Computed properties of HfMoCN (Pmn21)

The starting structure is that of MoN (P6_3/mmc), with 1/2 of the N replaced by C and 1/2 of the Mo replaced by Hf in one ordered arrangement.

How was it computed?
r2SCAN: meta-GGA DFT, gave the structure
HSE06: hybrid DFT, at the r2SCAN geometry
PBEsol: plane-wave DFT, relaxed for itself

Computing times, on virtual CPUs of a shared AMD EPYC server
Method | k-points | One run
r2SCAN | 12×7×7 | 87 s on 1 CPU
PBEsol | 12×7×7 | 77 s on 1 CPU
r2SCAN+D3(BJ) | 12×7×7 | 54 s on 1 CPU
HSE06 | 10×6×6 | 1.7 min on 4 CPUs
PBEsol+DMFT (w2dynamics) | 12×6×6 | not given
One run is the wall time to compute the 8-atom cell from scratch, at fixed geometry with those k-points, plus any analysis of its bands, orbitals and charges, which differs between methods. DMFT's k-points and times are for primitive cells, which can have fewer atoms, and one run covers its bands and all the iterations of its loop.

The formation energy's elemental references include diamond-cubic C. HSE06 tends to make a metal's bands too wide and its moments too large, so a GGA is often nearer to measurement. The density of states is a broadened average over interpolated bands, and can be 20% or more from the value at the Fermi level itself.

Where are the atoms?
data_HfMoCN
_symmetry_space_group_name_H-M 'Pmn21'
_symmetry_Int_Tables_number 31
_cell_length_a 3.078
_cell_length_b 5.629
_cell_length_c 5.295
_cell_angle_alpha 90
_cell_angle_beta 90
_cell_angle_gamma 90
loop_
_atom_site_label
_atom_site_fract_x
_atom_site_fract_y
_atom_site_fract_z
C1 0 0.4961 0.6677
N1 0 0.0032 0.3417
Mo1 0 0.7311 0.9904
Hf1 0 0.2344 0.0002

What does the calculation predict?
Property | Method and value
Formation energy (eV/atom) | r2SCAN gives −0.643, PBEsol gives −0.624
Volume per atom (Å³) | r2SCAN gives 11.47, PBEsol gives 11.20
Bulk modulus (GPa) | PBEsol gives 279
Density of states at E_F (states/eV per atom) | r2SCAN gives 0.53, HSE06 gives 0.43, PBEsol gives 0.50
Shear modulus (GPa) | PBEsol gives 162
Debye temperature from elasticity (K) | PBEsol gives 564

It has no band gap in r2SCAN, and the states at the Fermi level are mainly Mo d. It has none in HSE06 either. Dynamical mean-field theory (PBEsol+DMFT in w2dynamics; U = 3.7 eV and J = 0.53 eV on Mo d; a static U of 6 eV on N p) describes the paramagnet at 600 K. Such results depend on U and J, and some true Mott insulators stay metals. The paramagnet is a Fermi liquid. It has a mass enhancement of 1.2 and no large unscreened d moment.

What is known of its stability?
At 0 K, PBEsol finds an imaginary vibration in a supercell of 128 atoms, which may only come from too few k-points.